Computed properties of SrCaSe2S2 (Pnc2)

This crystal was derived from SrCaTe4 (P4/nbm) by replacing Te by Se, then replacing 50% of the Se by S in an ordered pattern.

Method
Structure relaxed by r2SCAN in the program VASP. Relaxed separately: the hybrid HSE06 (VASP) and PBEsol (VASP).

Computing times, on virtual CPUs of a shared Intel Xeon server
Method | k-points | One run
r2SCAN (VASP) | 5×5×4 | not given
r2SCAN (GPAW) | 5×5×4 | 12 min on 8 CPUs
PBEsol (VASP) | 5×5×4 | not given
GLLB-SC (GPAW) | 5×5×4 | 4.5 min on 2 CPUs
mBEEF (VASP) | 5×5×4 | not given
revPBE0 (VASP) | 3×3×2 | not given
HSE06 (VASP) | 3×3×2 | not given
One run is the wall time to compute the 12-atom cell from scratch, at fixed geometry with those k-points, plus any analysis of its bands, orbitals and charges, which differs between methods. Semilocal runs correct the energies, forces and stresses of HSE06 (VASP) for a coarse k-mesh, and a single run's time leaves them out.

The formation energy's elemental references include the S8 molecule. The HSE06 k-mesh is coarse, which can put its gap about 0.05 eV off.

Structure
data_SrCaSe2S2
_symmetry_space_group_name_H-M 'Pnc2'
_symmetry_Int_Tables_number 30
_cell_length_a 7.624
_cell_length_b 6.218
_cell_length_c 6.165
_cell_angle_alpha 90
_cell_angle_beta 90
_cell_angle_gamma 90
loop_
_atom_site_label
_atom_site_fract_x
_atom_site_fract_y
_atom_site_fract_z
Ca1 0.5 0 0.0079
Sr1 0 0 0.0086
S1 0.2628 0.1339 0.3666
Se1 0.2617 0.6231 0.1251

Properties
Property | r2SCAN | HSE06 | PBEsol
Band gap (eV) | 1.20 | 1.83 | 0.67
Formation energy (eV/atom) | −1.549 | −1.451 | −1.377
Volume per atom (Å³) | 24.36 | 24.29 | 23.38
Bulk modulus (GPa) | 52 | n/a | 53
Harmonic-mean electron mass (m_e) | 0.484 | n/a | 0.436
Harmonic-mean hole mass (m_e) | 0.48 | n/a | 0.44

In r2SCAN the gap is indirect; the valence edge is mainly Se p and S p; the conduction edge is mainly Se p and S p. revPBE0 typically makes a semiconductor's gap 0.6 eV too wide. The hybrid revPBE0 in the program VASP disagrees on the band gap, giving 2.56 eV.

Stability
At 0 K, PBEsol finds no imaginary vibration at the zone centre. Its r2SCAN energy of mixing from SrCaSe4 and SrCaS4 in the P4/nbm structure is +17 meV/atom.